Computed properties of Sn3Cl2Br4 (P-3m1)

The starting structure is a calculated one from the Open Quantum Materials Database.

VASP relaxed the cell in r2SCAN+rVV10, with PBE PAW potentials (Cl, Br, Sn_d), a 500 eV cutoff, Gaussian smearing of 0.02 eV. That geometry also served for the hybrid HSE06 (PySCF) and TASK (VASP). A copy was also relaxed with rev-vdW-DF2 (VASP).

Computing times, on virtual CPUs of a shared Intel Xeon server
Method | k-points | One run
r2SCAN+rVV10 (VASP) | 7×7×2 | not given
rev-vdW-DF2 (VASP) | 7×7×2 | not given
r2SCAN+rVV10 (VASP, second run) | 7×7×2 | not given
TASK (VASP) | 7×7×2 | not given
HSE12s (VASP) | 4×4×1 | not given
HSE06 (PySCF) | 4×4×1 | 40 min on 1 CPU
HSE06+BSE (VASP) | 7×7×2 | not given
One run is the wall time to compute the 9-atom cell from scratch, at fixed geometry with those k-points, plus any analysis of its bands, orbitals and charges, which differs between methods. The time of a method with +BSE in its name includes its semilocal bands and screening, but not the run whose gap it borrows.

A machine-learned potential finds that this structure, once disturbed, distorts and gains at least 21 meV per atom. The formation energy's elemental references include the Br2 molecule. Optical values are for the mean permittivity over polarisations, from direct transitions, broadened by 0.1 eV or more, and lack excitons, local fields and phonons. They have a k-mesh of their own (10×10×4), which can leave them a few per cent off. For HSE06 they come from the transitions of r2SCAN+rVV10, all moved by the difference between the direct gaps, which can jump by a few tenths of an eV where that gap changes its k-point or its bands. The onset of absorption is not the band gap. In tests on known crystals, it was typically 23% too low in PBEsol and 8% too low in r2SCAN, but 9% too high with the hybrid HSE06. In tests on transparent crystals, the index at 589 nm was typically 11% too high in PBEsol and 6% too high in r2SCAN, and 3 or 4% off with the hybrid HSE06. In tests on known crystals, the index and extinction at 193 nm were typically 0.1 off, and at times 0.6. A method whose gap is too narrow can find absorption in a crystal that is really transparent at that wavelength. TASK is a meta-GGA for band gaps, whose exchange depends strongly on the kinetic energy density, with LDA correlation.

Property | r2SCAN+rVV10 | HSE06 | rev-vdW-DF2 | TASK
Band gap (eV) | 2.28 | 2.87 | 2.04 | 3.25
Formation energy (eV/atom) | −1.028 | n/a | −1.047 | n/a
Volume per atom (Å³) | 32.24 | n/a | 32.67 | n/a
Onset of strong absorption (10 per μm), in eV | 3.32 | 3.83 | 3.03 | 4.21
Reflectance at 589 nm (%) | 18.5 | 16.4 | 21.5 | 13.8
Refractive index at 589 nm | 2.51 | 2.36 | 2.73 | 2.18
Extinction coefficient at 193 nm | 1.83 | 1.88 | 1.87 | 1.56
Harmonic-mean electron mass (m_e) | 0.511 | n/a | n/a | 0.631

In r2SCAN+rVV10 the gap is indirect; the valence edge is mainly Br p and Sn s; the conduction edge is mainly Sn p. Excitons were added by the Bethe-Salpeter equation (HSE06+BSE, in VASP), on r2SCAN bands moved rigidly to the gap of HSE06. The equation's k-mesh and limited bands can put its refractive index 5% off, or 10% near the absorption edge. HSE06's gap is often 1 to 3 eV too narrow in a wide-gap crystal, and about 1 eV in a thin film, which puts the excitons too low by as much, and an index up to 15% too high. In HSE06+BSE, the mean refractive index at 589 nm is 2.59.

{"space_group": "P-3m1 (No. 164)", "abc_angstrom": [4.33, 4.33, 17.869], "angles": [90, 90, 120], "sites": [["Cl", "2d", 0.6667, 0.3333, 0.4293], ["Br", "2c", 0, 0, 0.2586], ["Br", "2d", 0.3333, 0.6667, 0.0925], ["Sn", "1a", 0, 0, 0], ["Sn", "2d", 0.3333, 0.6667, 0.3514]]}